Relaxed structures: BNbO4

In BNbO4, every B atom was replaced by Al or In. Each began in the structure of BNbO4, and the atoms and the lattice relaxed within its symmetry.

BNbO4 (F-43m), relaxed in AM05 (VASP):
{"group": "F-43m", "cell": {"a": 7.599}, "sites": [["B", "4c", 0.25, 0.25, 0.25], ["Nb", "4a", 0, 0, 0], ["O", "16e", 0.1389, 0.1389, 0.1389]]}

BNbO4 (F-43m), relaxed in BEEF-vdW (VASP):
{"group": "F-43m", "cell": {"a": 7.642}, "sites": [["B", "4c", 0.25, 0.25, 0.25], ["Nb", "4a", 0, 0, 0], ["O", "16e", 0.139, 0.139, 0.139]]}

BNbO4 (F-43m), relaxed in r2SCAN+D3(BJ)-ATM (our DFT code):
{"group": "F-43m", "cell": {"a": 7.59}, "sites": [["B", "4c", 0.25, 0.25, 0.25], ["Nb", "4a", 0, 0, 0], ["O", "16e", 0.1392, 0.1392, 0.1392]]}

AlNbO4 (F-43m), relaxed in AM05 (VASP):
{"group": "F-43m", "cell": {"a": 8.286}, "sites": [["Al", "4c", 0.25, 0.25, 0.25], ["Nb", "4a", 0, 0, 0], ["O", "16e", 0.1277, 0.1277, 0.1277]]}

AlNbO4 (F-43m), relaxed in BEEF-vdW (VASP):
{"group": "F-43m", "cell": {"a": 8.331}, "sites": [["Al", "4c", 0.25, 0.25, 0.25], ["Nb", "4a", 0, 0, 0], ["O", "16e", 0.1278, 0.1278, 0.1278]]}

InNbO4 (F-43m), relaxed in r2SCAN+D3(BJ)-ATM (our DFT code):
{"group": "F-43m", "cell": {"a": 8.896}, "sites": [["In", "4d", 0.25, 0.25, 0.75], ["Nb", "4a", 0, 0, 0], ["O", "16e", 0.1191, 0.1191, 0.8809]]}
